Relaxed structures: Cd4S2SeTe

In Cd4S2SeTe, one Cd atom in 16 (next to 1 S and 3 Se) was replaced by Ga or Au. All runs used one cell of 32 atoms, in which the atoms and the lattice relaxed.

Ga substituting for Cd (next to 1 S and 3 Se) in Cd4S2SeTe (P3m1), 1 in 16, relaxed in PBEsol (GPAW):
{"group": "P3m1", "cell": {"a": 8.542, "c": 13.956}, "sites": [["Cd", "1a", 0, 0, 0.0174], ["Cd", "1b", "1/3", "2/3", 0.735], ["Cd", "1c", "2/3", "1/3", 0.2462], ["Cd", "3d", 0.1658, 0.3317, 0.2482], ["Cd", "3d", 0.3347, 0.1673, 0.7319], ["Cd", "3d", 0.5004, 0.0007, 0.0184], ["Cd", "3d", 0.5011, 0.0022, 0.5019], ["Ga", "1a", 0, 0, 0.5004], ["S", "1a", 0, 0, 0.1969], ["S", "1a", 0, 0, 0.6699], ["S", "3d", 0.0011, 0.5005, 0.1986], ["S", "3d", 0.0012, 0.5006, 0.6816], ["Se", "1c", "2/3", "1/3", 0.4358], ["Se", "3d", 0.1596, 0.3192, 0.4411], ["Te", "1b", "1/3", "2/3", 0.935], ["Te", "3d", 0.3329, 0.1665, 0.9326]]}

Au substituting for Cd (next to 1 S and 3 Se) in Cd4S2SeTe (P3m1), 1 in 16, relaxed in PBEsol (GPAW) (doubtful):
{"group": "P3m1", "cell": {"a": 8.469, "c": 14.09}, "sites": [["Au", "1a", 0, 0, 0.5137], ["Cd", "1a", 0, 0, 0.0189], ["Cd", "1b", "1/3", "2/3", 0.731], ["Cd", "1c", "2/3", "1/3", 0.2513], ["Cd", "3d", 0.0056, 0.5028, 0.4973], ["Cd", "3d", 0.1661, 0.3323, 0.2524], ["Cd", "3d", 0.3343, 0.1672, 0.7299], ["Cd", "3d", 0.5002, 0.0003, 0.0208], ["S", "1a", 0, 0, 0.1953], ["S", "1a", 0, 0, 0.6859], ["S", "3d", 0.0003, 0.5001, 0.197], ["S", "3d", 0.0005, 0.5003, 0.6781], ["Se", "1c", "2/3", "1/3", 0.4375], ["Se", "3d", 0.1609, 0.3218, 0.4379], ["Te", "1b", "1/3", "2/3", 0.9318], ["Te", "3d", 0.3346, 0.1673, 0.9314]]}
